Relaxed structures: PbTiO3

In PbTiO3, a fraction x of the Ti atoms was replaced by Sn. Every composition used one cell of 10 atoms with 2 of these sites, and the atoms and the lattice relaxed.

PbTiO3 (P4mm), relaxed in TPSS (VASP):
{"group": "P4mm", "cell": {"a": 3.925, "c": 4.049}, "sites": [["O", "1b", 0.5, 0.5, 0.0188], ["O", "2c", 0, 0.5, 0.5037], ["Pb", "1a", 0, 0, 0.0993], ["Ti", "1b", 0.5, 0.5, 0.5647]]}

Pb2TiSnO6 (I4mm), unstable to distortion according to a learned potential, relaxed in TPSS (VASP):
{"group": "I4mm", "cell": {"a": 5.682, "c": 8.104}, "sites": [["O", "2a", 0, 0, 0.0094], ["O", "2a", 0, 0, 0.5222], ["O", "8c", 0.2447, 0.2447, 0.7519], ["Pb", "4b", 0, 0.5, 0.0508], ["Sn", "2a", 0, 0, 0.2745], ["Ti", "2a", 0, 0, 0.7748]]}

Pb2TiSnO6 (I4mm), unstable to distortion according to a learned potential, relaxed in LDA (CP2K):
{"group": "I4mm", "cell": {"a": 5.587, "c": 8.045}, "sites": [["O", "2a", 0, 0, 0.006], ["O", "2a", 0, 0, 0.522], ["O", "8c", 0.2453, 0.2453, 0.7488], ["Pb", "4b", 0, 0.5, 0.0552], ["Sn", "2a", 0, 0, 0.2788], ["Ti", "2a", 0, 0, 0.7778]]}

PbSnO3 (P4mm), relaxed in TPSS (VASP):
{"group": "P4mm", "cell": {"a": 4.089, "c": 4.144}, "sites": [["O", "1b", 0.5, 0.5, 0.0385], ["O", "2c", 0, 0.5, 0.4917], ["Pb", "1a", 0, 0, 0.1157], ["Sn", "1b", 0.5, 0.5, 0.5525]]}
